Cubic ScNbW4 from first principles

This crystal was derived from ScTaW4 (F-43m; itself made from ZrW2 by substitution) by replacing Ta by Nb.

Method
We optimised the atoms and lattice with plane-wave PBEsol in VASP, keeping the symmetry. For comparison we relaxed it with the machine-learned potential SevenNet-l3i5.

Computing times, on virtual CPUs of a shared server
Method | k-points | One run
PBEsol (VASP) | 9×9×9 | 4 min on 1 CPU
r2SCAN (VASP) | 9×9×9 | 3.6 min on 6 CPUs
SevenNet-l3i5 | n/a | under 1 s on 1 CPU
One run is the wall time to compute the 6-atom cell from scratch, at fixed geometry with those k-points, plus any analysis of its bands, orbitals and charges, which differs between methods.

The density of states is a broadened average over interpolated bands, and can be 20% or more from the value at the Fermi level itself.

Structure
The crystal is cubic (F-43m). Its primitive cell in POSCAR format:
ScNbW4
1.0
0 -3.7462 -3.7462
-3.7462 -3.7462 0
-3.7462 0 -3.7462
Sc Nb W
1 1 4
Direct
0.25 0.25 0.25
0 0 0
0.1251 0.625 0.625
0.625 0.625 0.625
0.625 0.1251 0.625
0.625 0.625 0.1251

Properties
Formation energy (eV/atom): PBEsol gives 0.015, SevenNet-l3i5 gives −0.047
Volume per atom (Å³): PBEsol gives 17.53, SevenNet-l3i5 gives 18.01
Bulk modulus (GPa): SevenNet-l3i5 gives 246
Density of states at E_F (states/eV per atom): PBEsol gives 0.38

It has no band gap in PBEsol.

Stability
At 0 K, SevenNet-l3i5 finds no imaginary vibration in a supercell of 48 atoms.